Computed properties of SrSi2 (P63/mmc)

The starting structure is a calculated one from the Alexandria database (agm003200646).

Our DFT code relaxed the cell in r2SCAN, with our DFT code's soft PAW datasets, plane waves to 500 eV, Gaussian smearing of 0.1 eV. A copy was also relaxed with PBEsol (our DFT code).

Computing times, on virtual CPUs of a shared AMD EPYC server
Method | k-points | One run
r2SCAN (our DFT code) | 10×10×4 | 27 s on 1 CPU
PBEsol (our DFT code) | 10×10×4 | 14 s on 1 CPU
r2SCAN+SOC (our DFT code) | 10×10×4 | 1.7 min on 1 CPU
r2SCAN-L (VASP) | 10×10×4 | not given
HSE06 (our DFT code) | 8×8×3 | 31 s on 2 CPUs
RPA@r2SCAN (VASP) | n/a | not given
One run is the wall time to compute the 6-atom cell from scratch, at fixed geometry with those k-points, plus any analysis of its bands, orbitals and charges, which differs between methods. The RPA's time for a cell covers about twenty starts of its program, on the primitive cell and several k-meshes, which count as one run.

The plasma energy is the unscreened one, from the bands' slopes on the Fermi surface, which was sampled on a fine grid of its own, and not on the k-mesh. It is not the plasmon's energy, which is shifted by transitions between bands. Among metals that have been measured, Drude fits to optical data mostly come within 10% of such values for simple and noble metals. They are up to about 40% lower for transition metals and their compounds, and lower still for strongly correlated ones. The mean over directions is a root mean square. The resistivity is only the part that phonons cause in a perfect, ordered crystal, by the Boltzmann equation with harmonic phonons and no thermal expansion. In tests, half of 74 compounds measured 1.1 to 2 times r2SCAN's value, or 1.2 to 2.1 times PBEsol's, in part from their defects. A quarter measured more, carbides often several times as much, and a few about a third less than was computed. The mean over directions is the inverse of the mean conductivity, and is near a polycrystal's value.

The crystal is hexagonal (P63/mmc). Its primitive cell in extended XYZ format, in Å:
6
Lattice="3.9771 0 0 -1.9885 3.4442 0 0 0 10.1834" pbc="T T T"
Si 0 2.296 0.347
Si 1.989 1.148 9.836
Si 1.989 1.148 5.439
Si 0 2.296 4.745
Sr 0 0 2.546
Sr 0 0 7.638

At 0 K, r2SCAN finds no imaginary vibration in a supercell of 192 atoms. The RPA's numerical error is about 5 meV per atom in a crystal with a clear gap and 15 in one without, or at times three times that, so it doesn't resolve smaller differences. In RPA@r2SCAN (VASP), at the r2SCAN geometry, this crystal's formation energy from the elements is −0.330 eV/atom.

Method | Formation energy (eV/atom) | Volume per atom (Å³) | Resistivity from phonons at 300 K (mean over directions), in μΩ cm | Drude plasma energy (mean over directions), in eV
r2SCAN | −0.387 | 23.25 | 23.7 | 4.16
PBEsol | −0.394 | 22.24 | 28.8 | 4.72

It has no band gap in r2SCAN, and the states at the Fermi level are mainly Si p and Sr d. It has none in HSE06 either.

A sample of this composition has been made, with a cell that fits P4132 (Manna et al., 2021).